Relaxed structures: Pd3In

In Pd3In, one Pd atom in 24 was replaced by Sc or Re. All runs used one cell of 32 atoms, in which the atoms and the lattice relaxed.

Sc substituting for Pd in Pd3In (Pm-3m), 1 in 24, relaxed in PBEsol:
{"group": "P4/mmm", "cell": {"a": 8.043, "c": 7.818}, "sites": [["In", "4j", 0.2626, 0.2626, 0], ["In", "4k", 0.2461, 0.2461, 0.5], ["Pd", "1b", 0, 0, 0.5], ["Pd", "1c", 0.5, 0.5, 0], ["Pd", "1d", 0.5, 0.5, 0.5], ["Pd", "2e", 0, 0.5, 0.5], ["Pd", "2f", 0, 0.5, 0], ["Pd", "8s", 0, 0.2486, 0.2404], ["Pd", "8t", 0.2493, 0.5, 0.2556], ["Sc", "1a", 0, 0, 0]]}

Sc substituting for Pd in Pd3In (Pm-3m), 1 in 24, relaxed in r2SCAN:
{"group": "P4/mmm", "cell": {"a": 8.116, "c": 7.85}, "sites": [["In", "4j", 0.2636, 0.2636, 0], ["In", "4k", 0.2459, 0.2459, 0.5], ["Pd", "1b", 0, 0, 0.5], ["Pd", "1c", 0.5, 0.5, 0], ["Pd", "1d", 0.5, 0.5, 0.5], ["Pd", "2e", 0, 0.5, 0.5], ["Pd", "2f", 0, 0.5, 0], ["Pd", "8s", 0, 0.2482, 0.2394], ["Pd", "8t", 0.2493, 0.5, 0.256], ["Sc", "1a", 0, 0, 0]]}

Sc substituting for Pd in Pd3In (Pm-3m), 1 in 24, relaxed in HSE06:
{"group": "P4/mmm", "cell": {"a": 8.137, "c": 7.835}, "sites": [["In", "4j", 0.2651, 0.2651, 0], ["In", "4k", 0.2461, 0.2461, 0.5], ["Pd", "1b", 0, 0, 0.5], ["Pd", "1c", 0.5, 0.5, 0], ["Pd", "1d", 0.5, 0.5, 0.5], ["Pd", "2e", 0, 0.5, 0.5], ["Pd", "2f", 0, 0.5, 0], ["Pd", "8s", 0, 0.2475, 0.2379], ["Pd", "8t", 0.2492, 0.5, 0.256], ["Sc", "1a", 0, 0, 0]]}

Re substituting for Pd in Pd3In (Pm-3m), 1 in 24, relaxed in PBEsol:
{"group": "P4/mmm", "cell": {"a": 7.976, "c": 7.875}, "sites": [["In", "4j", 0.2585, 0.2585, 0], ["In", "4k", 0.247, 0.247, 0.5], ["Pd", "1b", 0, 0, 0.5], ["Pd", "1c", 0.5, 0.5, 0], ["Pd", "1d", 0.5, 0.5, 0.5], ["Pd", "2e", 0, 0.5, 0.5], ["Pd", "2f", 0, 0.5, 0], ["Pd", "8s", 0, 0.2459, 0.2394], ["Pd", "8t", 0.2487, 0.5, 0.2543], ["Re", "1a", 0, 0, 0]]}

Re substituting for Pd in Pd3In (Pm-3m), 1 in 24, relaxed in r2SCAN:
{"group": "P4/mmm", "cell": {"a": 8.034, "c": 7.929}, "sites": [["In", "4j", 0.2586, 0.2586, 0], ["In", "4k", 0.247, 0.247, 0.5], ["Pd", "1b", 0, 0, 0.5], ["Pd", "1c", 0.5, 0.5, 0], ["Pd", "1d", 0.5, 0.5, 0.5], ["Pd", "2e", 0, 0.5, 0.5], ["Pd", "2f", 0, 0.5, 0], ["Pd", "8s", 0, 0.2453, 0.2388], ["Pd", "8t", 0.2487, 0.5, 0.2545], ["Re", "1a", 0, 0, 0]]}

Re substituting for Pd in Pd3In (Pm-3m), 1 in 24, relaxed in HSE06:
{"group": "P4/mmm", "cell": {"a": 8.037, "c": 7.937}, "sites": [["In", "4j", 0.2594, 0.2594, 0], ["In", "4k", 0.2472, 0.2472, 0.5], ["Pd", "1b", 0, 0, 0.5], ["Pd", "1c", 0.5, 0.5, 0], ["Pd", "1d", 0.5, 0.5, 0.5], ["Pd", "2e", 0, 0.5, 0.5], ["Pd", "2f", 0, 0.5, 0], ["Pd", "8s", 0, 0.2442, 0.2371], ["Pd", "8t", 0.2486, 0.5, 0.2547], ["Re", "1a", 0, 0, 0]]}

Re substituting for Pd in Pd3In (Pm-3m), 1 in 24, relaxed in HISS:
{"group": "P4/mmm", "cell": {"a": 8.027, "c": 7.913}, "sites": [["In", "4j", 0.2594, 0.2594, 0], ["In", "4k", 0.2474, 0.2474, 0.5], ["Pd", "1b", 0, 0, 0.5], ["Pd", "1c", 0.5, 0.5, 0], ["Pd", "1d", 0.5, 0.5, 0.5], ["Pd", "2e", 0, 0.5, 0.5], ["Pd", "2f", 0, 0.5, 0], ["Pd", "8s", 0, 0.2438, 0.2369], ["Pd", "8t", 0.2487, 0.5, 0.2546], ["Re", "1a", 0, 0, 0]]}
